Relaxed structures: ScPd4Au5

Films of ScPd4Au5 with (001) faces were cut to different thicknesses. Each has the bulk's composition, and bare surfaces. Indices refer to the conventional cell of the ordered crystal (P-1). The in-plane lattice was held at the bulk's, and all atoms relaxed.

ScPd4Au5 (P-1), relaxed in PBEsol:
{"group": "P-1", "cell": {"a": 4.832, "b": 5.661, "c": 6.395, "alpha": 76.44, "beta": 74.89, "gamma": 75.54}, "sites": [["Au", "1c", 0, 0.5, 0], ["Au", "2i", 0.2031, 0.8012, 0.5964], ["Au", "2i", 0.4001, 0.605, 0.1995], ["Pd", "2i", 0.1969, 0.2962, 0.6049], ["Pd", "2i", 0.3974, 0.1011, 0.2007], ["Sc", "1a", 0, 0, 0]]}

The (001) surface of ScPd4Au5 (P-1), 6.1 Å film, relaxed in r2SCAN:
10
Lattice="5.717 0.0135 0 -1.2138 4.7205 0 0 0 17.8961" pbc="T T F"
Au 4.571 2.922 6.538
Pd 1.607 2.929 6.696
Au 3.017 0.791 7.633
Pd 0.176 0.718 7.758
Sc 0.304 3.365 8.948
Au 3.162 3.372 8.948
Pd 1.645 1.291 10.139
Au 4.521 1.232 10.263
Pd 4.717 3.814 11.2
Au 1.754 3.821 11.358

The (001) surface of ScPd4Au5 (P-1), 6.1 Å film, relaxed in PBEsol:
10
Lattice="5.6609 0.0033 0 -1.2102 4.6777 0 0 0 17.8961" pbc="T T F"
Au 4.513 2.896 6.559
Pd 1.59 2.902 6.704
Au 2.992 0.785 7.651
Pd 0.172 0.724 7.759
Sc 0.295 3.332 8.948
Au 3.125 3.334 8.948
Pd 1.628 1.262 10.137
Au 4.468 1.205 10.245
Pd 4.66 3.765 11.192
Au 1.737 3.771 11.337

The (001) surface of ScPd4Au5 (P-1), 12.1 Å film, relaxed in r2SCAN:
20
Lattice="5.717 0.0135 0 -1.2138 4.7205 0 0 0 23.9656" pbc="T T F"
Au 4.553 2.927 6.52
Pd 1.593 2.94 6.682
Au 3.01 0.801 7.6
Pd 0.196 0.714 7.715
Sc 0.312 3.373 8.911
Au 3.161 3.382 8.943
Pd 1.691 1.22 10.134
Au 4.559 1.224 10.133
Pd 4.688 3.771 11.338
Au 1.8 3.781 11.406
Au 0.325 1.593 12.56
Pd 3.154 1.616 12.628
Pd 0.434 4.154 13.832
Au 3.282 4.163 13.833
Au 4.681 2.006 15.022
Sc 1.813 2.001 15.055
Pd 1.928 4.66 16.25
Au -0.886 4.573 16.366
Pd 0.532 2.434 17.283
Au 3.289 2.461 17.446

The (001) surface of ScPd4Au5 (P-1), 12.1 Å film, relaxed in PBEsol:
20
Lattice="5.6609 0.0033 0 -1.2102 4.6777 0 0 0 23.9656" pbc="T T F"
Au 4.508 2.901 6.568
Pd 1.588 2.913 6.713
Au 2.992 0.794 7.644
Pd 0.196 0.723 7.745
Sc 0.31 3.337 8.936
Au 3.131 3.345 8.968
Pd 1.673 1.2 10.152
Au 4.509 1.2 10.151
Au 1.779 3.738 11.41
Pd 4.633 3.728 11.354
Au 0.316 1.581 12.555
Pd 3.123 1.594 12.612
Pd 0.421 4.119 13.814
Au 3.246 4.122 13.815
Sc 1.784 1.982 15.03
Au 4.624 1.977 14.998
Pd 1.898 4.596 16.221
Au -0.898 4.525 16.321
Pd 0.506 2.406 17.252
Au 3.247 2.421 17.398

The (001) surface of ScPd4Au5 (P-1), 18.2 Å film, relaxed in r2SCAN:
30
Lattice="5.717 0.0135 0 -1.2138 4.7205 0 0 0 30.0351" pbc="T T F"
Au 4.529 2.915 6.502
Pd 1.574 2.92 6.665
Au 2.992 0.786 7.583
Pd 0.172 0.703 7.697
Sc 0.295 3.364 8.888
Au 3.144 3.372 8.915
Pd 1.674 1.218 10.113
Au 4.54 1.219 10.12
Pd 4.674 3.767 11.31
Au 1.793 3.781 11.374
Au 0.314 1.591 12.543
Pd 3.137 1.62 12.617
Pd 0.456 4.149 13.79
Au 3.282 4.172 13.805
Sc 1.821 2.009 15.018
Au 4.679 2.016 15.018
Au -0.854 4.567 16.23
Pd 1.973 4.59 16.245
Pd 0.505 2.398 17.418
Au 3.328 2.427 17.492
Au 1.849 0.237 18.661
Pd 4.685 0.264 18.725
Pd 1.968 2.8 19.922
Au 4.819 2.812 19.915
Au 0.498 0.647 21.12
Sc 3.347 0.654 21.148
Pd 3.47 3.315 22.338
Au 0.65 3.232 22.452
Pd 2.068 1.098 23.37
Au 4.83 1.116 23.533

The (001) surface of ScPd4Au5 (P-1), 18.2 Å film, relaxed in PBEsol:
30
Lattice="5.6609 0.0033 0 -1.2102 4.6777 0 0 0 30.0351" pbc="T T F"
Au 4.485 2.911 6.569
Pd 1.571 2.917 6.715
Au 2.975 0.801 7.648
Pd 0.174 0.732 7.747
Sc 0.296 3.346 8.933
Au 3.117 3.353 8.962
Pd 1.661 1.212 10.152
Au 4.495 1.211 10.159
Pd 4.623 3.736 11.349
Au 1.775 3.749 11.402
Au 0.311 1.587 12.561
Pd 3.113 1.605 12.622
Pd 0.443 4.122 13.797
Au 3.249 4.132 13.812
Sc 1.8 1.987 15.018
Au 4.63 1.988 15.018
Au -0.86 4.519 16.223
Pd 1.946 4.53 16.238
Pd 0.486 2.368 17.413
Au 3.288 2.386 17.474
Au 1.824 0.224 18.633
Pd 4.637 0.241 18.686
Pd 1.938 2.762 19.883
Au 4.765 2.766 19.876
Au 0.482 0.62 21.073
Sc 3.303 0.628 21.102
Pd 3.425 3.241 22.288
Au 0.624 3.173 22.388
Pd 2.028 1.056 23.32
Au 4.775 1.066 23.466
